Relaxed structures: MgZnSSe

A uniaxial stress strained MgZnSSe along [0001]. Positive strain is tensile. Indices refer to the conventional cell of the ordered crystal (P3m1). The atoms and the rest of the lattice relaxed, so that the only stress is the imposed one.

MgZnSSe (P3m1), relaxed in PBEsol (VASP):
{"group": "P3m1", "cell": {"a": 3.982, "c": 13.104}, "sites": [["Mg", "1a", 0, 0, 0.256], ["Mg", "1c", "2/3", "1/3", 0.9832], ["S", "1b", "1/3", "2/3", 0.9231], ["S", "1c", "2/3", "1/3", 0.6936], ["Se", "1a", 0, 0, 0.4527], ["Se", "1c", "2/3", "1/3", 0.179], ["Zn", "1b", "1/3", "2/3", 0.7457], ["Zn", "1c", "2/3", "1/3", 0.5166]]}

MgZnSSe (P3m1), relaxed in vdW-DF-C09 (SIESTA):
{"group": "P3m1", "cell": {"a": 3.991, "c": 13.099}, "sites": [["Mg", "1a", 0, 0, 0.2569], ["Mg", "1c", "2/3", "1/3", 0.9831], ["S", "1b", "1/3", "2/3", 0.9215], ["S", "1c", "2/3", "1/3", 0.694], ["Se", "1a", 0, 0, 0.4539], ["Se", "1c", "2/3", "1/3", 0.1798], ["Zn", "1b", "1/3", "2/3", 0.7437], ["Zn", "1c", "2/3", "1/3", 0.5171]]}

MgZnSSe (P3m1), -0.8% uniaxial strain along [0001], relaxed in PBEsol (VASP):
{"group": "P3m1", "cell": {"a": 3.991, "c": 13.0}, "sites": [["Mg", "1a", 0, 0, 0.2555], ["Mg", "1c", "2/3", "1/3", 0.9827], ["S", "1b", "1/3", "2/3", 0.9238], ["S", "1c", "2/3", "1/3", 0.6941], ["Se", "1a", 0, 0, 0.453], ["Se", "1c", "2/3", "1/3", 0.1794], ["Zn", "1b", "1/3", "2/3", 0.7455], ["Zn", "1c", "2/3", "1/3", 0.516]]}

MgZnSSe (P3m1), -0.8% uniaxial strain along [0001], relaxed in vdW-DF-C09 (SIESTA):
{"group": "P3m1", "cell": {"a": 4.002, "c": 12.995}, "sites": [["Mg", "1a", 0, 0, 0.2562], ["Mg", "1c", "2/3", "1/3", 0.9824], ["S", "1b", "1/3", "2/3", 0.9223], ["S", "1c", "2/3", "1/3", 0.6947], ["Se", "1a", 0, 0, 0.4543], ["Se", "1c", "2/3", "1/3", 0.1801], ["Zn", "1b", "1/3", "2/3", 0.7434], ["Zn", "1c", "2/3", "1/3", 0.5167]]}

MgZnSSe (P3m1), +0.8% uniaxial strain along [0001], relaxed in PBEsol (VASP):
{"group": "P3m1", "cell": {"a": 3.973, "c": 13.209}, "sites": [["Mg", "1a", 0, 0, 0.2565], ["Mg", "1c", "2/3", "1/3", 0.9837], ["S", "1b", "1/3", "2/3", 0.9223], ["S", "1c", "2/3", "1/3", 0.6931], ["Se", "1a", 0, 0, 0.4524], ["Se", "1c", "2/3", "1/3", 0.1787], ["Zn", "1b", "1/3", "2/3", 0.746], ["Zn", "1c", "2/3", "1/3", 0.5171]]}

MgZnSSe (P3m1), +0.8% uniaxial strain along [0001], relaxed in vdW-DF-C09 (SIESTA):
{"group": "P3m1", "cell": {"a": 3.982, "c": 13.204}, "sites": [["Mg", "1a", 0, 0, 0.2575], ["Mg", "1c", "2/3", "1/3", 0.9837], ["S", "1b", "1/3", "2/3", 0.9208], ["S", "1c", "2/3", "1/3", 0.6934], ["Se", "1a", 0, 0, 0.4534], ["Se", "1c", "2/3", "1/3", 0.1795], ["Zn", "1b", "1/3", "2/3", 0.7441], ["Zn", "1c", "2/3", "1/3", 0.5177]]}

MgZnSSe (P3m1), +1.6% uniaxial strain along [0001], relaxed in PBEsol (VASP):
{"group": "P3m1", "cell": {"a": 3.964, "c": 13.314}, "sites": [["Mg", "1a", 0, 0, 0.257], ["Mg", "1c", "2/3", "1/3", 0.9842], ["S", "1b", "1/3", "2/3", 0.9217], ["S", "1c", "2/3", "1/3", 0.6927], ["Se", "1a", 0, 0, 0.4521], ["Se", "1c", "2/3", "1/3", 0.1784], ["Zn", "1b", "1/3", "2/3", 0.7463], ["Zn", "1c", "2/3", "1/3", 0.5177]]}

MgZnSSe (P3m1), +1.6% uniaxial strain along [0001], relaxed in vdW-DF-C09 (SIESTA):
{"group": "P3m1", "cell": {"a": 3.972, "c": 13.309}, "sites": [["Mg", "1a", 0, 0, 0.2579], ["Mg", "1c", "2/3", "1/3", 0.9842], ["S", "1b", "1/3", "2/3", 0.9201], ["S", "1c", "2/3", "1/3", 0.6929], ["Se", "1a", 0, 0, 0.4531], ["Se", "1c", "2/3", "1/3", 0.179], ["Zn", "1b", "1/3", "2/3", 0.7443], ["Zn", "1c", "2/3", "1/3", 0.5184]]}

MgZnSSe (P3m1), +1.6% uniaxial strain along [0001], other dimensions held, relaxed in PBEsol (VASP):
{"group": "P3m1", "cell": {"a": 3.982, "c": 13.314}, "sites": [["Mg", "1a", 0, 0, 0.2567], ["Mg", "1c", "2/3", "1/3", 0.9839], ["S", "1b", "1/3", "2/3", 0.9219], ["S", "1c", "2/3", "1/3", 0.6929], ["Se", "1a", 0, 0, 0.4523], ["Se", "1c", "2/3", "1/3", 0.1786], ["Zn", "1b", "1/3", "2/3", 0.7463], ["Zn", "1c", "2/3", "1/3", 0.5175]]}

MgZnSSe (P3m1), +1.6% uniaxial strain along [0001], other dimensions held, relaxed in vdW-DF-C09 (SIESTA):
{"group": "P3m1", "cell": {"a": 3.991, "c": 13.309}, "sites": [["Mg", "1a", 0, 0, 0.2577], ["Mg", "1c", "2/3", "1/3", 0.9838], ["S", "1b", "1/3", "2/3", 0.9203], ["S", "1c", "2/3", "1/3", 0.693], ["Se", "1a", 0, 0, 0.4535], ["Se", "1c", "2/3", "1/3", 0.1794], ["Zn", "1b", "1/3", "2/3", 0.7441], ["Zn", "1c", "2/3", "1/3", 0.5182]]}
